Computed properties of Mg2CdPt3Zn2 (Immm)

This crystal was built from Mg3Pd3Zn2 (Immm) by replacing 33.3% of the Mg by Cd in an ordered pattern, then replacing Pd by Pt.

We optimised the atoms and lattice with plane-wave r2SCAN, keeping the symmetry. For comparison we relaxed it with the hybrid HSE06, PBEsol and the machine-learned potential SevenNet-0.

Computing times, on virtual CPUs of a shared AMD EPYC server
Method | k-points | One run
r2SCAN | 9×9×9 | 1.9 min on 1 CPU
PBEsol | 9×9×9 | 64 s on 1 CPU
r2SCAN+rVV10 | 9×9×9 | 58 s on 1 CPU
HSE06 | 7×7×7 | 36 s on 8 CPUs
SevenNet-0 | n/a | under 1 s on 1 CPU
One run is the wall time to compute the 8-atom cell from scratch, at fixed geometry with those k-points, plus any analysis of its bands, orbitals and charges, which differs between methods.

HSE06 tends to make a metal's bands too wide and its moments too large, so a GGA is often nearer to measurement. The density of states is a broadened average over interpolated bands, and can be 20% or more from the value at the Fermi level itself.

Orthorhombic, Immm (No. 71), with a = 3.776 Å, b = 4.081 Å, c = 16.159 Å
Cd 2a (0, 0, 0)
Mg 4j (0, 1/2, 0.1244)
Zn 4i (0, 0, 0.2510)
Pt 2c (0, 0, 1/2), 4j (1/2, 0, 0.1373)

At 0 K, r2SCAN finds no imaginary vibration at the zone centre.

Property | r2SCAN | HSE06 | PBEsol | SevenNet-0
Formation energy (eV/atom) | −0.617 | −0.680 | −0.562 | −0.556
Volume per atom (Å³) | 15.56 | 15.73 | 15.33 | 16.04
Bulk modulus (GPa) | n/a | 125 | 137 | 114
Density of states at E_F (states/eV per atom) | 0.25 | 0.20 | 0.26 | n/a
Shear modulus (GPa) | n/a | n/a | 58 | 26
Debye temperature from elasticity (K) | n/a | n/a | 296 | 202
Highest phonon at Γ (cm⁻¹) | 278 | 278 | 283 | 240

It has no band gap in r2SCAN. It has none in HSE06 either.